Relaxed structures: TaVS5

Hydrostatic pressure was applied to TaVS5. The atoms and the lattice relaxed at each pressure.

TaVS5 (P2/m), at 2 GPa, relaxed in PBEsol:
{"group": "P2/m", "cell": {"a": 4.565, "b": 4.042, "c": 14.657, "beta": 91.82}, "sites": [["S", "1d", 0.5, 0, 0], ["S", "1g", 0.5, 0, 0.5], ["S", "2m", 0.2472, 0, 0.8083], ["S", "2m", 0.2759, 0, 0.2929], ["S", "2n", 0.0322, 0.5, 0.5953], ["S", "2n", 0.0975, 0.5, 0.1029], ["Ta", "2m", 0.2495, 0, 0.6387], ["V", "2m", 0.2904, 0, 0.1319]]}

TaVS5 (P2/m), at 4 GPa, relaxed in PBEsol:
{"group": "P2/m", "cell": {"a": 4.53, "b": 3.934, "c": 14.577, "beta": 92.71}, "sites": [["S", "1d", 0.5, 0, 0], ["S", "1g", 0.5, 0, 0.5], ["S", "2m", 0.2585, 0, 0.8083], ["S", "2m", 0.2671, 0, 0.2911], ["S", "2n", 0.0209, 0.5, 0.59], ["S", "2n", 0.0688, 0.5, 0.0943], ["Ta", "2m", 0.2521, 0, 0.639], ["V", "2m", 0.2751, 0, 0.1298]]}

TaVS5 (P2/m), at 6 GPa, relaxed in PBEsol:
{"group": "P2/m", "cell": {"a": 4.504, "b": 3.744, "c": 14.585, "beta": 92.91}, "sites": [["S", "1d", 0.5, 0, 0], ["S", "1g", 0.5, 0, 0.5], ["S", "2m", 0.2554, 0, 0.2892], ["S", "2m", 0.2697, 0, 0.8077], ["S", "2n", 0.0054, 0.5, 0.5826], ["S", "2n", 0.0276, 0.5, 0.0812], ["Ta", "2m", 0.2583, 0, 0.6402], ["V", "2m", 0.2596, 0, 0.1285]]}
